Relaxed structures: TlInTe2

In TlInTe2, one Tl atom in 8 was replaced by Mg, Hg or Pb. All runs used one cell of 32 atoms, in which the atoms and the lattice relaxed.

Mg substituting for Tl in TlInTe2 (I4/mcm), 1 in 8, relaxed in PBE (VASP):
32
Lattice="-0.0398 7.3878 8.731 -8.6201 7.2577 0.1507 -8.731 -7.3878 0.0398" pbc="T T T"
In -13.206 -1.977 0.151
Tl -8.717 5.427 0.212
Mg -9.599 -1.896 0.983
Te -5.924 -0.073 1.517
Te -14.592 -0.044 1.694
Te -11.374 3.589 1.712
Te -2.894 3.588 1.693
Te -7.447 -3.372 2.514
Te -7.062 3.671 2.843
Te -10.216 7.264 2.87
Te -10.348 0.007 3.01
In -8.64 9.21 4.301
Tl -4.368 1.803 4.36
In -8.603 1.867 4.43
Tl -12.866 5.427 4.362
Tl -13.016 1.793 4.483
In -8.61 5.506 4.471
Tl -4.43 5.492 4.505
In -8.767 -1.815 4.59
Te -7.046 7.411 5.923
Te -7.068 -0.005 5.988
Te -10.173 3.669 6.039
Te -10.198 10.897 6.087
Te -5.847 3.572 7.122
Te -2.767 7.312 7.137
Te -14.643 3.601 7.183
Te -11.169 6.968 7.562
Tl -8.597 1.877 8.584
In -4.395 5.478 8.686
Tl -8.509 9.106 8.672
In -4.354 9.116 8.679
In -12.846 9.031 8.867

Hg substituting for Tl in TlInTe2 (I4/mcm), 1 in 8, spin-polarized, relaxed in PBE (VASP):
{"group": "I422", "cell": {"a": 12.254, "c": 14.584}, "sites": [["Hg", "2a", 0, 0, 0], ["In", "8g", 0.2488, 0.2488, 0], ["In", "8j", 0.2477, 0.2523, 0.75], ["Te", "16k", 0.068, 0.2506, 0.8756], ["Te", "16k", 0.072, 0.2493, 0.3747], ["Tl", "2b", 0, 0, 0.5], ["Tl", "4c", 0, 0.5, 0], ["Tl", "4d", 0, 0.5, 0.25], ["Tl", "4e", 0, 0, 0.2364]]}

Pb substituting for Tl in TlInTe2 (I4/mcm), 1 in 8, relaxed in PBE (VASP):
{"group": "I422", "cell": {"a": 12.196, "c": 14.615}, "sites": [["In", "8g", 0.2464, 0.2464, 0.5], ["In", "8j", 0.2482, 0.2518, 0.25], ["Pb", "2a", 0, 0, 0], ["Te", "16k", 0.0658, 0.2502, 0.3748], ["Te", "16k", 0.0689, 0.2445, 0.8783], ["Tl", "2b", 0, 0, 0.5], ["Tl", "4c", 0, 0.5, 0], ["Tl", "4d", 0, 0.5, 0.25], ["Tl", "4e", 0, 0, 0.2563]]}
